Crystal record: WTiSi4 (Cmme)

WTiSi4 was derived from WMoSi4 (Cmme; itself made from WSi2 by substitution) by replacing Mo by Ti.

We optimised the atoms and lattice with plane-wave r2SCAN in VASP, keeping the symmetry. For comparison we relaxed it with PBEsol (Quantum ESPRESSO) and the machine-learned potential PET-OMAD-S.

Computing times, on virtual CPUs of a shared server
Method | k-points | One run
r2SCAN (VASP) | 8×8×3 | not given
r2SCAN (GPAW) | 8×8×3 | 3.2 min on 8 CPUs
PBEsol (Quantum ESPRESSO) | 8×8×3 | not given
SCAN (VASP) | 8×8×3 | not given
PET-OMAD-S | n/a | under 1 s on 1 CPU
One run is the wall time to compute the 12-atom cell from scratch, at fixed geometry with those k-points, plus any analysis of its bands, orbitals and charges, which differs between methods.

The density of states is a broadened average over interpolated bands, and can be 20% or more from the value at the Fermi level itself.

The crystal is orthorhombic (Cmme). Its primitive cell in extended XYZ format, in Å:
12
Lattice="2.2676 -3.9773 0 2.2676 3.9773 0 0 0 9.1205" pbc="T T T"
Si 2.268 3.312 5.705
Si 2.268 0.665 5.705
Si 2.268 -0.661 7.963
Si 2.268 -3.316 7.963
Si 2.268 3.316 1.158
Si 2.268 0.661 1.158
Si 2.268 -0.665 3.416
Si 2.268 -3.312 3.416
Ti 2.268 1.989 7.998
Ti 2.268 -1.989 1.122
W 2.268 -1.989 5.687
W 2.268 1.989 3.434

At 0 K, PET-OMAD-S finds no imaginary vibration in a supercell of 48 atoms.

Property | r2SCAN | PBEsol | PET-OMAD-S
Formation energy (eV/atom) | −0.337 | −0.495 | −0.485
Volume per atom (Å³) | 13.71 | 13.58 | 13.60
Bulk modulus (GPa) | n/a | n/a | 170
Density of states within 0.4 eV of E_F (states/eV per atom) | 0.31 | 0.33 | n/a

It has no band gap in r2SCAN, and the states at the Fermi level are mainly Ti d, W d and Si p.